Relaxed structures: BeZn3SeTe3

In BeZn3SeTe3, a fraction x of the Te atoms was replaced by S. Every composition used one cell of 8 atoms with 3 of these sites, and the atoms and the lattice relaxed.

BeZn3SeTe3 (Pmm2), relaxed in optB88-vdW (VASP):
{"group": "Pmm2", "cell": {"a": 4.179, "b": 8.441, "c": 5.906}, "sites": [["Be", "1d", 0.5, 0.5, 0.0195], ["Se", "1b", 0, 0.5, 0.2172], ["Te", "1a", 0, 0, 0.2637], ["Te", "2h", 0.5, 0.2707, 0.7638], ["Zn", "1c", 0.5, 0, 0.993], ["Zn", "2g", 0, 0.2735, 0.4895]]}

BeZn3SeTe3 (Pmm2), relaxed in vdW-DF3-opt2 (Quantum ESPRESSO):
{"group": "Pmm2", "cell": {"a": 4.148, "b": 8.373, "c": 5.858}, "sites": [["Be", "1d", 0.5, 0.5, 0.0212], ["Se", "1b", 0, 0.5, 0.2176], ["Te", "1a", 0, 0, 0.2635], ["Te", "2h", 0.5, 0.2707, 0.7635], ["Zn", "1c", 0.5, 0, 0.9922], ["Zn", "2g", 0, 0.2737, 0.4892]]}

BeZn3SeTe3 (Pmm2), relaxed in r2SCAN+D3(BJ) (our DFT code):
{"group": "Pmm2", "cell": {"a": 4.126, "b": 8.325, "c": 5.825}, "sites": [["Be", "1d", 0.5, 0.5, 0.021], ["Se", "1b", 0, 0.5, 0.2199], ["Te", "1a", 0, 0, 0.2626], ["Te", "2h", 0.5, 0.2699, 0.7628], ["Zn", "1c", 0.5, 0, 0.9922], ["Zn", "2g", 0, 0.2728, 0.4893]]}

BeZn3SeTe3 (Pmm2), relaxed in HSE06 (our DFT code):
{"group": "Pmm2", "cell": {"a": 4.159, "b": 8.397, "c": 5.887}, "sites": [["Be", "1d", 0.5, 0.5, 0.019], ["Se", "1b", 0, 0.5, 0.218], ["Te", "1a", 0, 0, 0.2634], ["Te", "2h", 0.5, 0.2709, 0.7639], ["Zn", "1c", 0.5, 0, 0.9931], ["Zn", "2g", 0, 0.2735, 0.4893]]}

BeZn3SeTe2S (Pmm2), relaxed in PBEsol (our DFT code):
{"group": "Pmm2", "cell": {"a": 3.998, "b": 8.034, "c": 5.659}, "sites": [["Be", "1d", 0.5, 0.5, 0.0126], ["S", "1a", 0, 0, 0.2588], ["Se", "1b", 0, 0.5, 0.2195], ["Te", "2h", 0.5, 0.2587, 0.7625], ["Zn", "1c", 0.5, 0, 0.0363], ["Zn", "2g", 0, 0.2493, 0.4739]]}

BeZn3SeTe2S (Pmm2), relaxed in optB88-vdW (VASP):
{"group": "Pmm2", "cell": {"a": 4.056, "b": 8.154, "c": 5.747}, "sites": [["Be", "1d", 0.5, 0.5, 0.0113], ["S", "1a", 0, 0, 0.2597], ["Se", "1b", 0, 0.5, 0.2178], ["Te", "2h", 0.5, 0.2593, 0.7631], ["Zn", "1c", 0.5, 0, 0.0355], ["Zn", "2g", 0, 0.2498, 0.4748]]}

BeZn3SeTe2S (Pmm2), relaxed in vdW-DF3-opt2 (Quantum ESPRESSO):
{"group": "Pmm2", "cell": {"a": 4.027, "b": 8.093, "c": 5.698}, "sites": [["Be", "1d", 0.5, 0.5, 0.0122], ["S", "1a", 0, 0, 0.2594], ["Se", "1b", 0, 0.5, 0.2185], ["Te", "2h", 0.5, 0.259, 0.7628], ["Zn", "1c", 0.5, 0, 0.0364], ["Zn", "2g", 0, 0.2497, 0.4739]]}

BeZn3SeTe2S (Pmm2), relaxed in r2SCAN+D3(BJ) (our DFT code):
{"group": "Pmm2", "cell": {"a": 4.005, "b": 8.048, "c": 5.665}, "sites": [["Be", "1d", 0.5, 0.5, 0.0122], ["S", "1a", 0, 0, 0.2589], ["Se", "1b", 0, 0.5, 0.2202], ["Te", "2h", 0.5, 0.2584, 0.7622], ["Zn", "1c", 0.5, 0, 0.0363], ["Zn", "2g", 0, 0.2494, 0.474]]}

BeZn3SeTe2S (Pmm2), relaxed in HSE06 (our DFT code):
{"group": "Pmm2", "cell": {"a": 4.036, "b": 8.117, "c": 5.73}, "sites": [["Be", "1d", 0.5, 0.5, 0.011], ["S", "1a", 0, 0, 0.2598], ["Se", "1b", 0, 0.5, 0.218], ["Te", "2h", 0.5, 0.2597, 0.7634], ["Zn", "1c", 0.5, 0, 0.0356], ["Zn", "2g", 0, 0.2503, 0.4744]]}

BeZn3SeTeS2 (Pmm2), relaxed in PBEsol (our DFT code):
{"group": "Pmm2", "cell": {"a": 3.88, "b": 7.753, "c": 5.449}, "sites": [["Be", "1d", 0.5, 0.5, 0.9893], ["S", "2h", 0.5, 0.2753, 0.764], ["Se", "1b", 0, 0.5, 0.2119], ["Te", "1a", 0, 0, 0.2649], ["Zn", "1c", 0.5, 0, 0.9598], ["Zn", "2g", 0, 0.277, 0.523]]}

BeZn3SeTeS2 (Pmm2), relaxed in vdW-DF3-opt2 (Quantum ESPRESSO):
{"group": "Pmm2", "cell": {"a": 3.905, "b": 7.808, "c": 5.484}, "sites": [["Be", "1d", 0.5, 0.5, 0.989], ["S", "2h", 0.5, 0.2762, 0.7646], ["Se", "1b", 0, 0.5, 0.2108], ["Te", "1a", 0, 0, 0.2656], ["Zn", "1c", 0.5, 0, 0.9598], ["Zn", "2g", 0, 0.2778, 0.5228]]}

BeZn3SeTeS2 (Pmm2), relaxed in r2SCAN+D3(BJ) (our DFT code):
{"group": "Pmm2", "cell": {"a": 3.886, "b": 7.772, "c": 5.451}, "sites": [["Be", "1d", 0.5, 0.5, 0.9893], ["S", "2h", 0.5, 0.2754, 0.764], ["Se", "1b", 0, 0.5, 0.2129], ["Te", "1a", 0, 0, 0.2647], ["Zn", "1c", 0.5, 0, 0.9596], ["Zn", "2g", 0, 0.2768, 0.5227]]}

BeZn3SeTeS2 (Pmm2), relaxed in HSE06 (our DFT code):
{"group": "Pmm2", "cell": {"a": 3.92, "b": 7.84, "c": 5.508}, "sites": [["Be", "1d", 0.5, 0.5, 0.9876], ["S", "2h", 0.5, 0.2765, 0.7649], ["Se", "1b", 0, 0.5, 0.2107], ["Te", "1a", 0, 0, 0.2658], ["Zn", "1c", 0.5, 0, 0.962], ["Zn", "2g", 0, 0.2777, 0.5221]]}

BeZn3SeS3 (Pmm2), relaxed in r2SCAN (our DFT code):
{"group": "Pmm2", "cell": {"a": 3.769, "b": 7.504, "c": 5.354}, "sites": [["Be", "1d", 0.5, 0.5, 0.9786], ["S", "1a", 0, 0, 0.261], ["S", "2h", 0.5, 0.2622, 0.7631], ["Se", "1b", 0, 0.5, 0.2134], ["Zn", "1c", 0.5, 0, 0.007], ["Zn", "2g", 0, 0.2536, 0.5069]]}

BeZn3SeS3 (Pmm2), relaxed in PBEsol (our DFT code):
{"group": "Pmm2", "cell": {"a": 3.746, "b": 7.457, "c": 5.32}, "sites": [["Be", "1d", 0.5, 0.5, 0.9787], ["S", "1a", 0, 0, 0.261], ["S", "2h", 0.5, 0.2623, 0.7634], ["Se", "1b", 0, 0.5, 0.2124], ["Zn", "1c", 0.5, 0, 0.0068], ["Zn", "2g", 0, 0.2537, 0.5072]]}

BeZn3SeS3 (Pmm2), relaxed in optB88-vdW (VASP):
{"group": "Pmm2", "cell": {"a": 3.795, "b": 7.554, "c": 5.396}, "sites": [["Be", "1d", 0.5, 0.5, 0.9777], ["S", "1a", 0, 0, 0.2619], ["S", "2h", 0.5, 0.2635, 0.7643], ["Se", "1b", 0, 0.5, 0.2106], ["Zn", "1c", 0.5, 0, 0.0072], ["Zn", "2g", 0, 0.2545, 0.507]]}

BeZn3SeS3 (Pmm2), relaxed in vdW-DF3-opt2 (Quantum ESPRESSO):
{"group": "Pmm2", "cell": {"a": 3.766, "b": 7.498, "c": 5.354}, "sites": [["Be", "1d", 0.5, 0.5, 0.9785], ["S", "1a", 0, 0, 0.2614], ["S", "2h", 0.5, 0.2629, 0.7638], ["Se", "1b", 0, 0.5, 0.2115], ["Zn", "1c", 0.5, 0, 0.0067], ["Zn", "2g", 0, 0.2541, 0.507]]}

BeZn3SeS3 (Pmm2), relaxed in r2SCAN+D3(BJ) (our DFT code):
{"group": "Pmm2", "cell": {"a": 3.748, "b": 7.464, "c": 5.327}, "sites": [["Be", "1d", 0.5, 0.5, 0.9789], ["S", "1a", 0, 0, 0.261], ["S", "2h", 0.5, 0.2623, 0.7632], ["Se", "1b", 0, 0.5, 0.2131], ["Zn", "1c", 0.5, 0, 0.0065], ["Zn", "2g", 0, 0.2537, 0.507]]}

BeZn3SeS3 (Pmm2), relaxed in HSE06 (our DFT code):
{"group": "Pmm2", "cell": {"a": 3.783, "b": 7.531, "c": 5.382}, "sites": [["Be", "1d", 0.5, 0.5, 0.9781], ["S", "1a", 0, 0, 0.262], ["S", "2h", 0.5, 0.2637, 0.7641], ["Se", "1b", 0, 0.5, 0.2105], ["Zn", "1c", 0.5, 0, 0.0075], ["Zn", "2g", 0, 0.2549, 0.5068]]}
